Relaxed structures: Ba2Nb2O7

In Ba2Nb2O7, one Ba atom in 6 was replaced by Ca, Sr or La. All runs used one cell of 33 atoms, in which the atoms and the lattice relaxed.

Ba2Nb2O7 (C2/m), relaxed in r2SCAN+SOC:
{"group": "C2/m", "cell": {"a": 8.0, "b": 10.5, "c": 5.454, "beta": 101.45}, "sites": [["Ba", "4g", 0, 0.3024, 0], ["Nb", "4i", 0.2239, 0, 0.416], ["O", "2c", 0, 0, 0.5], ["O", "4i", 0.1154, 0.5, 0.2943], ["O", "8j", 0.2412, 0.1432, 0.2314]]}

Ba2Nb2O7 (C2/m), relaxed in HISS+SOC:
{"group": "C2/m", "cell": {"a": 7.894, "b": 10.533, "c": 5.482, "beta": 101.8}, "sites": [["Ba", "4g", 0, 0.3052, 0], ["Nb", "4i", 0.2232, 0, 0.4124], ["O", "2c", 0, 0, 0.5], ["O", "4i", 0.1155, 0.5, 0.3005], ["O", "8j", 0.2379, 0.1413, 0.2297]]}

Ca substituting for Ba in Ba2Nb2O7 (C2/m), 1 in 6, relaxed in r2SCAN:
{"group": "C2", "cell": {"a": 14.591, "b": 10.606, "c": 8.265, "beta": 90.52}, "sites": [["Ba", "2b", 0, 0.9642, 0.5], ["Ba", "4c", 0.1583, 0.4796, 0.1735], ["Ba", "4c", 0.1622, 0.8585, 0.1527], ["Ca", "2b", 0, 0.3514, 0.5], ["Nb", "4c", 0.0752, 0.6555, 0.7509], ["Nb", "4c", 0.1111, 0.171, 0.8679], ["Nb", "4c", 0.2023, 0.1767, 0.4881], ["O", "2a", 0, 0.168, 0], ["O", "4c", 0.0051, 0.7864, 0.2788], ["O", "4c", 0.015, 0.5069, 0.7042], ["O", "4c", 0.0689, 0.1766, 0.6489], ["O", "4c", 0.1145, 0.6577, 0.961], ["O", "4c", 0.1474, 0.3204, 0.41], ["O", "4c", 0.1603, 0.0289, 0.4003], ["O", "4c", 0.1631, 0.0206, 0.9238], ["O", "4c", 0.1689, 0.31, 0.9509], ["O", "4c", 0.1777, 0.6858, 0.6122], ["O", "4c", 0.2453, 0.1735, 0.7032]]}

Ca substituting for Ba in Ba2Nb2O7 (C2/m), 1 in 6, relaxed in PBEsol:
{"group": "C2", "cell": {"a": 14.527, "b": 10.554, "c": 8.189, "beta": 90.2}, "sites": [["Ba", "2b", 0, 0.0346, 0.5], ["Ba", "4c", 0.1586, 0.5191, 0.8269], ["Ba", "4c", 0.1625, 0.1438, 0.8466], ["Ca", "2b", 0, 0.648, 0.5], ["Nb", "4c", 0.0749, 0.3438, 0.2488], ["Nb", "4c", 0.113, 0.8292, 0.1315], ["Nb", "4c", 0.1999, 0.8241, 0.511], ["O", "2a", 0, 0.8318, 0], ["O", "4c", 0.0043, 0.2107, 0.721], ["O", "4c", 0.0136, 0.4922, 0.296], ["O", "4c", 0.0701, 0.8244, 0.3532], ["O", "4c", 0.1133, 0.3418, 0.0368], ["O", "4c", 0.1468, 0.6797, 0.5929], ["O", "4c", 0.1596, 0.9725, 0.6018], ["O", "4c", 0.1645, 0.9794, 0.0709], ["O", "4c", 0.1692, 0.6888, 0.0472], ["O", "4c", 0.1786, 0.316, 0.3885], ["O", "4c", 0.2443, 0.8271, 0.2941]]}

Ca substituting for Ba in Ba2Nb2O7 (C2/m), 1 in 6, relaxed in r2SCAN+SOC:
{"group": "C2", "cell": {"a": 14.589, "b": 10.6, "c": 8.267, "beta": 90.53}, "sites": [["Ba", "2b", 0, 0.9643, 0.5], ["Ba", "4c", 0.1584, 0.4794, 0.1735], ["Ba", "4c", 0.1622, 0.8584, 0.1527], ["Ca", "2b", 0, 0.3515, 0.5], ["Nb", "4c", 0.0752, 0.6555, 0.7509], ["Nb", "4c", 0.1111, 0.171, 0.8679], ["Nb", "4c", 0.2023, 0.1767, 0.4882], ["O", "2a", 0, 0.1683, 0], ["O", "4c", 0.0051, 0.7866, 0.2787], ["O", "4c", 0.015, 0.5071, 0.704], ["O", "4c", 0.0688, 0.1767, 0.6491], ["O", "4c", 0.1145, 0.6576, 0.961], ["O", "4c", 0.1473, 0.3203, 0.4103], ["O", "4c", 0.1603, 0.0287, 0.4004], ["O", "4c", 0.1631, 0.0205, 0.9238], ["O", "4c", 0.1691, 0.3101, 0.9508], ["O", "4c", 0.1778, 0.6859, 0.6123], ["O", "4c", 0.2453, 0.1734, 0.7032]]}

Ca substituting for Ba in Ba2Nb2O7 (C2/m), 1 in 6, relaxed in HSE06:
{"group": "C2", "cell": {"a": 14.616, "b": 10.598, "c": 8.242, "beta": 90.16}, "sites": [["Ba", "2b", 0, 0.0341, 0.5], ["Ba", "4c", 0.1588, 0.5203, 0.8269], ["Ba", "4c", 0.162, 0.1437, 0.8469], ["Ca", "2b", 0, 0.6482, 0.5], ["Nb", "4c", 0.0753, 0.3437, 0.2489], ["Nb", "4c", 0.1118, 0.8289, 0.1306], ["Nb", "4c", 0.2015, 0.8243, 0.5116], ["O", "2a", 0, 0.8308, 0], ["O", "4c", 0.0025, 0.2113, 0.7221], ["O", "4c", 0.0141, 0.4899, 0.2968], ["O", "4c", 0.0703, 0.824, 0.3492], ["O", "4c", 0.1135, 0.3431, 0.0398], ["O", "4c", 0.1475, 0.6818, 0.5912], ["O", "4c", 0.1603, 0.9712, 0.5988], ["O", "4c", 0.1632, 0.9775, 0.0714], ["O", "4c", 0.1685, 0.6902, 0.0494], ["O", "4c", 0.1788, 0.3165, 0.3865], ["O", "4c", 0.2451, 0.8272, 0.2977]]}

Ca substituting for Ba in Ba2Nb2O7 (C2/m), 1 in 6, relaxed in HISS+SOC:
{"group": "C2", "cell": {"a": 14.588, "b": 10.599, "c": 8.191, "beta": 90.71}, "sites": [["Ba", "2b", 0, 0.0346, 0.5], ["Ba", "4c", 0.1588, 0.5186, 0.8268], ["Ba", "4c", 0.1619, 0.1445, 0.847], ["Ca", "2b", 0, 0.6483, 0.5], ["Nb", "4c", 0.0756, 0.3441, 0.2503], ["Nb", "4c", 0.1129, 0.8287, 0.1303], ["Nb", "4c", 0.1997, 0.8242, 0.5104], ["O", "2a", 0, 0.8308, 0], ["O", "4c", 0.0022, 0.2125, 0.7211], ["O", "4c", 0.0148, 0.4898, 0.2976], ["O", "4c", 0.0711, 0.8242, 0.3504], ["O", "4c", 0.1136, 0.3428, 0.0412], ["O", "4c", 0.1477, 0.6823, 0.5926], ["O", "4c", 0.1605, 0.9704, 0.5996], ["O", "4c", 0.1629, 0.9767, 0.0697], ["O", "4c", 0.168, 0.6905, 0.0474], ["O", "4c", 0.1788, 0.3171, 0.3901], ["O", "4c", 0.2431, 0.8266, 0.2956]]}

Sr substituting for Ba in Ba2Nb2O7 (C2/m), 1 in 6, relaxed in r2SCAN:
{"group": "C2", "cell": {"a": 14.691, "b": 10.401, "c": 8.668, "beta": 95.34}, "sites": [["Ba", "2b", 0, 0.9681, 0.5], ["Ba", "4c", 0.1642, 0.4677, 0.172], ["Ba", "4c", 0.1649, 0.8645, 0.1607], ["Nb", "4c", 0.0667, 0.663, 0.7807], ["Nb", "4c", 0.1026, 0.1682, 0.8747], ["Nb", "4c", 0.2256, 0.1705, 0.4597], ["O", "2a", 0, 0.1652, 0], ["O", "4c", 0.0026, 0.517, 0.7219], ["O", "4c", 0.0043, 0.8049, 0.2641], ["O", "4c", 0.0584, 0.1733, 0.67], ["O", "4c", 0.1063, 0.6602, 0.9869], ["O", "4c", 0.1553, 0.313, 0.4126], ["O", "4c", 0.163, 0.0229, 0.4047], ["O", "4c", 0.1681, 0.0213, 0.9192], ["O", "4c", 0.1707, 0.3104, 0.9324], ["O", "4c", 0.1723, 0.6789, 0.6646], ["O", "4c", 0.2299, 0.6686, 0.336], ["Sr", "2b", 0, 0.3578, 0.5]]}

Sr substituting for Ba in Ba2Nb2O7 (C2/m), 1 in 6, relaxed in PBEsol:
{"group": "C2", "cell": {"a": 14.641, "b": 10.39, "c": 8.52, "beta": 94.29}, "sites": [["Ba", "2b", 0, 0.9698, 0.5], ["Ba", "4c", 0.1641, 0.4701, 0.1712], ["Ba", "4c", 0.1648, 0.8626, 0.1608], ["Nb", "4c", 0.0656, 0.6628, 0.7796], ["Nb", "4c", 0.1044, 0.1684, 0.8744], ["Nb", "4c", 0.2232, 0.1702, 0.4615], ["O", "2a", 0, 0.1661, 0], ["O", "4c", 0.0016, 0.5167, 0.7214], ["O", "4c", 0.0047, 0.8052, 0.2665], ["O", "4c", 0.0613, 0.1729, 0.6663], ["O", "4c", 0.1049, 0.661, 0.9885], ["O", "4c", 0.1548, 0.3136, 0.4095], ["O", "4c", 0.1621, 0.0222, 0.4031], ["O", "4c", 0.1687, 0.021, 0.9225], ["O", "4c", 0.1711, 0.3114, 0.9343], ["O", "4c", 0.1718, 0.6767, 0.6605], ["O", "4c", 0.2341, 0.6687, 0.3306], ["Sr", "2b", 0, 0.3568, 0.5]]}

Sr substituting for Ba in Ba2Nb2O7 (C2/m), 1 in 6, relaxed in r2SCAN+SOC:
{"group": "C2", "cell": {"a": 14.69, "b": 10.4, "c": 8.667, "beta": 95.33}, "sites": [["Ba", "2b", 0, 0.9681, 0.5], ["Ba", "4c", 0.1642, 0.4677, 0.172], ["Ba", "4c", 0.1649, 0.8645, 0.1607], ["Nb", "4c", 0.0667, 0.663, 0.7807], ["Nb", "4c", 0.1026, 0.1682, 0.8747], ["Nb", "4c", 0.2256, 0.1705, 0.4598], ["O", "2a", 0, 0.1652, 0], ["O", "4c", 0.0026, 0.517, 0.7219], ["O", "4c", 0.0043, 0.8049, 0.2641], ["O", "4c", 0.0584, 0.1733, 0.67], ["O", "4c", 0.1063, 0.6602, 0.9869], ["O", "4c", 0.1553, 0.313, 0.4126], ["O", "4c", 0.163, 0.0229, 0.4047], ["O", "4c", 0.1681, 0.0212, 0.9192], ["O", "4c", 0.1706, 0.3104, 0.9324], ["O", "4c", 0.1723, 0.6789, 0.6646], ["O", "4c", 0.2299, 0.6686, 0.336], ["Sr", "2b", 0, 0.3578, 0.5]]}

Sr substituting for Ba in Ba2Nb2O7 (C2/m), 1 in 6, relaxed in HSE06:
{"group": "C2", "cell": {"a": 14.741, "b": 10.446, "c": 8.623, "beta": 95.14}, "sites": [["Ba", "2b", 0, 0.9709, 0.5], ["Ba", "4c", 0.1644, 0.4704, 0.1717], ["Ba", "4c", 0.1649, 0.8618, 0.1612], ["Nb", "4c", 0.0661, 0.6629, 0.7786], ["Nb", "4c", 0.1029, 0.1687, 0.8773], ["Nb", "4c", 0.2253, 0.17, 0.4569], ["O", "2a", 0, 0.1668, 0], ["O", "4c", 0.0024, 0.5186, 0.7203], ["O", "4c", 0.0038, 0.8037, 0.2668], ["O", "4c", 0.0592, 0.1734, 0.673], ["O", "4c", 0.1056, 0.6604, 0.9844], ["O", "4c", 0.1558, 0.311, 0.4093], ["O", "4c", 0.1629, 0.0242, 0.4024], ["O", "4c", 0.1677, 0.0234, 0.923], ["O", "4c", 0.1706, 0.3094, 0.9345], ["O", "4c", 0.172, 0.677, 0.6647], ["O", "4c", 0.2305, 0.6683, 0.3393], ["Sr", "2b", 0, 0.3559, 0.5]]}

Sr substituting for Ba in Ba2Nb2O7 (C2/m), 1 in 6, relaxed in HISS+SOC:
{"group": "C2", "cell": {"a": 14.699, "b": 10.442, "c": 8.559, "beta": 94.37}, "sites": [["Ba", "2b", 0, 0.9709, 0.5], ["Ba", "4c", 0.1644, 0.471, 0.1715], ["Ba", "4c", 0.1647, 0.8616, 0.1608], ["Nb", "4c", 0.0659, 0.6625, 0.7783], ["Nb", "4c", 0.1037, 0.1689, 0.876], ["Nb", "4c", 0.224, 0.1701, 0.459], ["O", "2a", 0, 0.167, 0], ["O", "4c", 0.0027, 0.5187, 0.7203], ["O", "4c", 0.0035, 0.8028, 0.2672], ["O", "4c", 0.0606, 0.1734, 0.6714], ["O", "4c", 0.105, 0.6605, 0.9839], ["O", "4c", 0.1558, 0.3109, 0.4088], ["O", "4c", 0.1631, 0.0246, 0.4026], ["O", "4c", 0.1673, 0.0239, 0.9231], ["O", "4c", 0.1701, 0.3092, 0.9346], ["O", "4c", 0.1718, 0.6764, 0.6618], ["O", "4c", 0.2332, 0.6687, 0.3366], ["Sr", "2b", 0, 0.3556, 0.5]]}

La substituting for Ba in Ba2Nb2O7 (C2/m), 1 in 6, relaxed in r2SCAN:
{"group": "C2", "cell": {"a": 14.784, "b": 10.387, "c": 8.604, "beta": 95.4}, "sites": [["Ba", "2b", 0, 0.9676, 0.5], ["Ba", "4c", 0.1627, 0.863, 0.1579], ["Ba", "4c", 0.167, 0.4683, 0.1724], ["La", "2b", 0, 0.3572, 0.5], ["Nb", "4c", 0.0662, 0.6594, 0.7755], ["Nb", "4c", 0.1031, 0.1711, 0.8768], ["Nb", "4c", 0.2237, 0.1716, 0.457], ["O", "2a", 0, 0.1701, 0], ["O", "4c", 0.0014, 0.5106, 0.7158], ["O", "4c", 0.005, 0.8008, 0.2675], ["O", "4c", 0.0533, 0.1807, 0.669], ["O", "4c", 0.1076, 0.6562, 0.9828], ["O", "4c", 0.1501, 0.3152, 0.4169], ["O", "4c", 0.1618, 0.0235, 0.4033], ["O", "4c", 0.1658, 0.0211, 0.9148], ["O", "4c", 0.1728, 0.6796, 0.6637], ["O", "4c", 0.1732, 0.3116, 0.9323], ["O", "4c", 0.2301, 0.6699, 0.3379]]}

La substituting for Ba in Ba2Nb2O7 (C2/m), 1 in 6, relaxed in PBEsol:
{"group": "C2", "cell": {"a": 14.722, "b": 10.391, "c": 8.45, "beta": 94.4}, "sites": [["Ba", "2b", 0, 0.9695, 0.5], ["Ba", "4c", 0.163, 0.8608, 0.1578], ["Ba", "4c", 0.167, 0.4715, 0.1711], ["La", "2b", 0, 0.3557, 0.5], ["Nb", "4c", 0.0651, 0.6592, 0.7728], ["Nb", "4c", 0.1051, 0.1712, 0.8767], ["Nb", "4c", 0.2209, 0.1714, 0.4589], ["O", "2a", 0, 0.1705, 0], ["O", "4c", 0.0003, 0.5104, 0.7147], ["O", "4c", 0.0058, 0.8007, 0.2706], ["O", "4c", 0.0559, 0.1804, 0.6655], ["O", "4c", 0.1066, 0.6573, 0.9828], ["O", "4c", 0.1494, 0.3159, 0.4122], ["O", "4c", 0.1606, 0.0232, 0.4007], ["O", "4c", 0.1664, 0.0206, 0.919], ["O", "4c", 0.1717, 0.6772, 0.6568], ["O", "4c", 0.1736, 0.3124, 0.9357], ["O", "4c", 0.2364, 0.6701, 0.3311]]}

La substituting for Ba in Ba2Nb2O7 (C2/m), 1 in 6, relaxed in r2SCAN+SOC:
{"group": "C2", "cell": {"a": 14.782, "b": 10.387, "c": 8.604, "beta": 95.39}, "sites": [["Ba", "2b", 0, 0.9676, 0.5], ["Ba", "4c", 0.1627, 0.863, 0.1579], ["Ba", "4c", 0.167, 0.4683, 0.1723], ["La", "2b", 0, 0.3572, 0.5], ["Nb", "4c", 0.0662, 0.6594, 0.7755], ["Nb", "4c", 0.1031, 0.1711, 0.8768], ["Nb", "4c", 0.2237, 0.1716, 0.457], ["O", "2a", 0, 0.1701, 0], ["O", "4c", 0.0014, 0.5105, 0.7158], ["O", "4c", 0.005, 0.8007, 0.2675], ["O", "4c", 0.0533, 0.1807, 0.669], ["O", "4c", 0.1075, 0.6562, 0.9828], ["O", "4c", 0.1501, 0.3153, 0.4169], ["O", "4c", 0.1618, 0.0235, 0.4032], ["O", "4c", 0.1658, 0.0211, 0.9148], ["O", "4c", 0.1728, 0.6795, 0.6637], ["O", "4c", 0.1732, 0.3117, 0.9323], ["O", "4c", 0.2302, 0.6699, 0.3379]]}

La substituting for Ba in Ba2Nb2O7 (C2/m), 1 in 6, relaxed in HSE06:
{"group": "C2", "cell": {"a": 14.833, "b": 10.392, "c": 8.576, "beta": 95.35}, "sites": [["Ba", "2b", 0, 0.9695, 0.5], ["Ba", "4c", 0.1627, 0.8612, 0.1583], ["Ba", "4c", 0.1672, 0.47, 0.1722], ["La", "2b", 0, 0.3551, 0.5], ["Nb", "4c", 0.0664, 0.6592, 0.7735], ["Nb", "4c", 0.1034, 0.1718, 0.8798], ["Nb", "4c", 0.2235, 0.1714, 0.4542], ["O", "2a", 0, 0.1715, 0], ["O", "4c", 0.0023, 0.5116, 0.7132], ["O", "4c", 0.0041, 0.7996, 0.2691], ["O", "4c", 0.0533, 0.1812, 0.6728], ["O", "4c", 0.1067, 0.6559, 0.9802], ["O", "4c", 0.1499, 0.3136, 0.4156], ["O", "4c", 0.1617, 0.0245, 0.4024], ["O", "4c", 0.1659, 0.023, 0.9175], ["O", "4c", 0.1731, 0.6787, 0.6649], ["O", "4c", 0.1736, 0.3109, 0.9338], ["O", "4c", 0.2297, 0.6695, 0.3422]]}
